Crystal record: MoCoZn2 (P4/mmm)

This crystal was modelled from MoFeZn2 (P4/mmm; itself made from MnZn by substitution) by replacing Fe by Co.

We optimised the atoms and lattice with plane-wave PBE in Quantum ESPRESSO, keeping the symmetry. We then ran all-electron LDA+SOC (Elk) and TPSS (VASP) on the result. For comparison we relaxed it with the machine-learned potential MACE-MPA-0.

Computing times, on virtual CPUs of a shared server
Method | k-points | One run
PBE (Quantum ESPRESSO) | 15×15×5 | 78 s on 8 CPUs
LDA+SOC (Elk) | 15×15×5 | not given
TPSS (VASP) | 15×15×5 | not given
MACE-MPA-0 | n/a | under 1 s on 1 CPU
One run is the wall time to compute the 4-atom cell from scratch, at fixed geometry with those k-points, plus any analysis of its bands, orbitals and charges, which differs between methods.

The density of states is a broadened average over interpolated bands, and can be 20% or more from the value at the Fermi level itself. The Fermi velocity is from interpolated bands, which at times puts it 10 to 20% too low. Bulk MoCoZn2 was computed with parallel spins. At its relaxed geometry under PBE, one antiparallel start ends about 145 meV per magnetic atom higher, and no other order was tried.

The crystal is tetragonal (P4/mmm). Its primitive cell in extended XYZ format, in Å:
4
Lattice="2.615 0 0 0 2.615 0 0 0 7.9631" pbc="T T T"
Co 0 0 3.982
Zn 1.307 1.307 2.143
Zn 1.307 1.307 5.82
Mo 0 0 0

At 0 K, PBE in the program VASP finds no imaginary vibration at the zone centre. In PBE it is unstable against its elements.

Property | Method and value
Formation energy (eV/atom) | PBE gives 0.125, MACE-MPA-0 gives 0.090
Spin moment per atom (μB) | PBE gives 0.43, LDA+SOC gives 0.36, TPSS gives 0.41
Volume per atom (Å³) | PBE gives 13.61, MACE-MPA-0 gives 13.66
Bulk modulus (GPa) | MACE-MPA-0 gives 161
Density of states at E_F (states/eV per atom) | PBE gives 1.09, LDA+SOC gives 1.19, TPSS gives 0.70
Highest phonon at Γ (cm⁻¹) | MACE-MPA-0 gives 229
Mean Fermi velocity (10⁵ m/s) | PBE gives 2.6, LDA+SOC gives 2.4, TPSS gives 3.5

It has no band gap in PBE, and the states at the Fermi level are mainly Co d and Mo d.